Computed properties of SrSiOSe2 (P212121)

SrSiOSe2 was built from SrGeOSe2 (P212121) by replacing Ge by Si.

Our DFT code relaxed the cell in r2SCAN, with our DFT code's soft PAW datasets, plane waves to 500 eV, Gaussian smearing of 0.1 eV. That geometry also served for the hybrid HSE06 (our DFT code). A copy was also relaxed with PBEsol (our DFT code) and the machine-learned potential MACE-MPA-0.

Computing times, on virtual CPUs of a shared Intel Xeon server
Method | k-points | One run
r2SCAN (our DFT code) | 4×3×2 | 6.8 min on 4 CPUs
r2SCAN (VASP) | 4×3×2 | not given
PBEsol (our DFT code) | 4×3×2 | 69 s on 4 CPUs
HSE06 (our DFT code) | 4×3×2 | 5.7 min on 4 CPUs
MACE-MPA-0 | n/a | 1.3 s on 1 CPU
One run is the wall time to compute the 20-atom cell from scratch, at fixed geometry with those k-points, plus any analysis of its bands, orbitals and charges, which differs between methods.

data_SrSiOSe2
_symmetry_space_group_name_H-M 'P212121'
_symmetry_Int_Tables_number 19
_cell_length_a 4.637
_cell_length_b 8.3
_cell_length_c 12.323
_cell_angle_alpha 90
_cell_angle_beta 90
_cell_angle_gamma 90
loop_
_atom_site_label
_atom_site_fract_x
_atom_site_fract_y
_atom_site_fract_z
O1 0.0213 0.8094 0.0315
Si1 0.266 0.6699 0.0616
Se1 0.0834 0.2501 0.725
Se2 0.0894 0.4242 0.0361
Sr1 0.0853 0.0688 0.1468

Si has 2 O at 1.66 and 2 Se at 2.22 to 2.23 Å.

Property | Method and value
Band gap (eV) | r2SCAN gives 3.88, HSE06 gives 4.35, PBEsol gives 3.19
Formation energy (eV/atom) | r2SCAN gives −2.036, PBEsol gives −1.830, MACE-MPA-0 gives −1.848
Volume per atom (Å³) | r2SCAN gives 23.72, PBEsol gives 22.87, MACE-MPA-0 gives 24.00
Harmonic-mean electron mass (m_e) | r2SCAN gives 0.593, HSE06 gives 0.379, PBEsol gives 0.368
Harmonic-mean hole mass (m_e) | r2SCAN gives 0.94, HSE06 gives 0.89, PBEsol gives 0.80

In r2SCAN the gap is direct; the valence edge is mainly Se p.